Li4BaP2 (I41/amd)

The starting structure is that of Li4SrN2 (C2/c), with Sr replaced by Ba and N replaced by P.

How was it computed?
Quantum ESPRESSO relaxed the cell in PBEsol, with GBRV 1.5 ultrasoft PBEsol pseudopotentials, cutoffs of 40 Ry for the orbitals and 320 Ry for the density, and Gaussian smearing of 0.02 eV. That geometry also served for AM05 (VASP). A copy was also relaxed with the machine-learned potential PET-MAD-S 1.6.

Computing times, on virtual CPUs of a shared server
Method | k-points | One run
PBEsol (Quantum ESPRESSO) | 5×5×5 | 90 s on 8 CPUs
AM05 (VASP) | 5×5×5 | not given
PET-MAD-S 1.6 | n/a | under 1 s on 1 CPU
One run is the wall time to compute the 14-atom cell from scratch, at fixed geometry with those k-points, plus any analysis of its bands, orbitals and charges, which differs between methods.

The formation energy's elemental references include orthorhombic P.

Where are the atoms?
The crystal is tetragonal (I41/amd). Its primitive cell in POSCAR format:
Li4BaP2
1.0
-3.2603 -3.2603 0.001
-3.2603 3.2603 0.001
-0.005 -3.2603 -16.1233
Li P Ba
8 4 2
Direct
0.979 0.771 0.042
0.229 0.021 0.542
0.2999 0.4501 0.4002
0.5499 0.7001 0.9002
0.7001 0.5499 0.5998
0.021 0.229 0.958
0.771 0.979 0.458
0.4501 0.2999 0.0998
0.9427 0.3073 0.1145
0.6927 0.0573 0.6145
0.0573 0.6927 0.8855
0.3073 0.9427 0.3855
0.875 0.875 0.25
0.125 0.125 0.75

What does the calculation predict?
Property | PBEsol | PET-MAD-S 1.6 | AM05
Band gap (eV) | 1.15 | n/a | 1.21
Formation energy (eV/atom) | −0.684 | −0.824 | n/a
Volume per atom (Å³) | 24.48 | 25.21 | n/a
Bulk modulus (GPa) | n/a | 29 | n/a

In PBEsol the gap is indirect; the valence edge is mainly P p.

What is known of its stability?
At 0 K, PBEsol in the program VASP finds no imaginary vibration at the zone centre.